Relaxed structures: SnPt2Se6

In SnPt2Se6, one Se atom in 24 (site 2 of 3) was replaced by S, As or Br. All runs used one cell of 36 atoms, in which the atoms and the lattice relaxed.

S substituting for Se (site 2 of 3) in SnPt2Se6 (P-3m1), 1 in 24, relaxed in PBE+D3(BJ) (VASP):
{"group": "P3m1", "cell": {"a": 7.578, "c": 15.599}, "sites": [["Pt", "1b", "1/3", "2/3", 0.3455], ["Pt", "1b", "1/3", "2/3", 0.653], ["Pt", "3d", 0.3331, 0.1666, 0.3464], ["Pt", "3d", 0.3335, 0.1667, 0.6528], ["S", "1a", 0, 0, 0.0952], ["Se", "1a", 0, 0, 0.4273], ["Se", "1a", 0, 0, 0.7346], ["Se", "1c", "2/3", "1/3", 0.2646], ["Se", "1c", "2/3", "1/3", 0.5718], ["Se", "1c", "2/3", "1/3", 0.899], ["Se", "3d", 0.0007, 0.5003, 0.4269], ["Se", "3d", 0.0007, 0.5004, 0.1055], ["Se", "3d", 0.1658, 0.3315, 0.8978], ["Se", "3d", 0.1661, 0.3323, 0.2642], ["Se", "3d", 0.1667, 0.3335, 0.5721], ["Se", "3d", 0.5001, 0.0002, 0.7349], ["Sn", "1b", "1/3", "2/3", 0.0006], ["Sn", "3d", 0.331, 0.1655, 0.0022]]}

As substituting for Se (site 2 of 3) in SnPt2Se6 (P-3m1), 1 in 24, relaxed in PBE+D3(BJ) (VASP):
{"group": "P3m1", "cell": {"a": 7.606, "c": 15.326}, "sites": [["As", "1a", 0, 0, 0.1104], ["Pt", "1b", "1/3", "2/3", 0.342], ["Pt", "1b", "1/3", "2/3", 0.6546], ["Pt", "3d", 0.3331, 0.1665, 0.3433], ["Pt", "3d", 0.3334, 0.1667, 0.6543], ["Se", "1a", 0, 0, 0.4252], ["Se", "1a", 0, 0, 0.7371], ["Se", "1c", "2/3", "1/3", 0.2605], ["Se", "1c", "2/3", "1/3", 0.5725], ["Se", "1c", "2/3", "1/3", 0.9036], ["Se", "3d", 0.0006, 0.5003, 0.4248], ["Se", "3d", 0.0036, 0.5018, 0.1067], ["Se", "3d", 0.1651, 0.3303, 0.2598], ["Se", "3d", 0.1668, 0.3337, 0.5725], ["Se", "3d", 0.1675, 0.3351, 0.8948], ["Se", "3d", 0.5002, 0.0003, 0.7373], ["Sn", "1b", "1/3", "2/3", 0.9994], ["Sn", "3d", 0.3253, 0.1626, 0.0049]]}

Br substituting for Se (site 2 of 3) in SnPt2Se6 (P-3m1), 1 in 24, relaxed in PBE+D3(BJ) (VASP):
{"group": "P3m1", "cell": {"a": 7.597, "c": 15.827}, "sites": [["Br", "1a", 0, 0, 0.1073], ["Pt", "1b", "1/3", "2/3", 0.351], ["Pt", "1b", "1/3", "2/3", 0.6509], ["Pt", "3d", 0.3331, 0.1666, 0.6517], ["Pt", "3d", 0.3336, 0.1668, 0.3502], ["Se", "1a", 0, 0, 0.4293], ["Se", "1a", 0, 0, 0.7323], ["Se", "1c", "2/3", "1/3", 0.2695], ["Se", "1c", "2/3", "1/3", 0.5724], ["Se", "1c", "2/3", "1/3", 0.8886], ["Se", "3d", 0.0015, 0.5007, 0.7319], ["Se", "3d", 0.1664, 0.3327, 0.8972], ["Se", "3d", 0.1664, 0.3328, 0.5721], ["Se", "3d", 0.1676, 0.3352, 0.27], ["Se", "3d", 0.5002, 0.0004, 0.4298], ["Se", "3d", 0.5012, 0.0024, 0.1021], ["Sn", "1b", "1/3", "2/3", 0.0016], ["Sn", "3d", 0.3462, 0.1731, 0.994]]}
